Relaxed structures: ZrTiO4

Films of ZrTiO4 with (100) faces were cut to different thicknesses. Each has the bulk's composition, and bare surfaces. The in-plane lattice was held at the bulk's, and all atoms relaxed.

ZrTiO4 (P-421m), relaxed in PBEsol (Quantum ESPRESSO):
{"group": "P-42_1m", "cell": {"a": 4.722, "c": 6.194}, "sites": [["O", "4e", 0.1898, 0.6898, 0.8605], ["O", "4e", 0.1989, 0.6989, 0.3899], ["Ti", "2c", 0, 0.5, 0.6178], ["Zr", "2c", 0, 0.5, 0.1285]]}

The (100) surface of ZrTiO4 (P-421m), 4.7 Å film, relaxed in PBEsol (Quantum ESPRESSO):
12
Lattice="4.7216 0 0 0 6.1938 0 0 0 17.2411" pbc="T T F"
O 3.992 2.443 6.487
O 3.831 5.34 6.583
Zr 4.519 0.798 7.471
Ti 4.456 3.889 7.495
O 1.032 5.36 8.185
O 1.057 2.381 8.265
O 3.418 3.812 8.976
O 3.392 0.834 9.056
Ti 2.095 2.305 9.746
Zr 2.159 5.396 9.77
O 1.47 0.854 10.658
O 1.631 3.751 10.754

The (100) surface of ZrTiO4 (P-421m), 7.1 Å film, relaxed in PBEsol (Quantum ESPRESSO):
18
Lattice="4.7216 0 0 0 6.1938 0 0 0 19.6024" pbc="T T F"
O 4.205 2.452 6.438
O 3.943 5.325 6.574
Zr 4.668 0.803 7.463
Ti 4.582 3.895 7.489
O 1.091 5.346 8.2
O 1.123 2.346 8.35
O 3.349 0.833 8.944
O 3.378 3.782 8.919
Ti 2.361 2.327 9.801
Zr 2.361 5.386 9.801
O 1.372 0.833 10.659
O 1.344 3.782 10.683
O 3.599 2.346 11.252
O 3.631 5.346 11.403
Zr 0.053 0.803 12.139
Ti 0.14 3.895 12.114
O 0.779 5.325 13.029
O 0.517 2.452 13.164

The (100) surface of ZrTiO4 (P-421m), 9.4 Å film, relaxed in PBEsol (Quantum ESPRESSO):
24
Lattice="4.7216 0 0 0 6.1938 0 0 0 21.9637" pbc="T T F"
O 4.159 2.464 6.417
O 3.857 5.334 6.542
Zr 4.569 0.796 7.438
Ti 4.497 3.912 7.466
O 1.02 5.362 8.182
O 1.05 2.348 8.348
O 3.299 0.85 8.922
O 3.312 3.786 8.876
Ti 2.191 2.357 9.766
Zr 2.264 5.393 9.784
O 1.439 0.853 10.707
O 1.393 3.782 10.689
O 3.754 2.412 11.275
O 3.8 5.341 11.257
Zr 4.625 0.801 12.18
Ti 4.552 3.837 12.198
O 0.938 5.344 13.042
O 0.951 2.407 13.088
O 3.411 3.846 13.616
O 3.381 0.832 13.781
Ti 2.136 2.282 14.497
Zr 2.209 5.397 14.526
O 1.496 0.86 15.421
O 1.798 3.73 15.547

The (100) surface of ZrTiO4 (P-421m), 11.8 Å film, relaxed in PBEsol (Quantum ESPRESSO):
30
Lattice="4.7216 0 0 0 6.1938 0 0 0 24.3249" pbc="T T F"
O 4.246 2.462 6.416
O 3.915 5.335 6.549
Zr 4.643 0.793 7.441
Ti 4.566 3.914 7.469
O 1.085 5.357 8.179
O 1.113 2.349 8.36
O 3.354 0.853 8.919
O 3.365 3.777 8.872
Ti 2.274 2.343 9.764
Zr 2.351 5.387 9.795
O 1.474 0.845 10.681
O 1.42 3.784 10.7
O 3.832 5.33 11.248
O 3.791 2.413 11.252
Zr 0 0.778 12.162
Ti 0 3.778 12.162
O 0.931 2.413 13.073
O 0.889 5.33 13.077
O 3.248 0.845 13.644
O 3.302 3.784 13.625
Zr 2.37 5.387 14.53
Ti 2.447 2.343 14.56
O 1.368 0.853 15.406
O 1.356 3.777 15.453
O 3.608 2.349 15.965
O 3.637 5.357 16.146
Zr 0.079 0.793 16.884
Ti 0.156 3.914 16.856
O 0.807 5.335 17.776
O 0.476 2.462 17.909
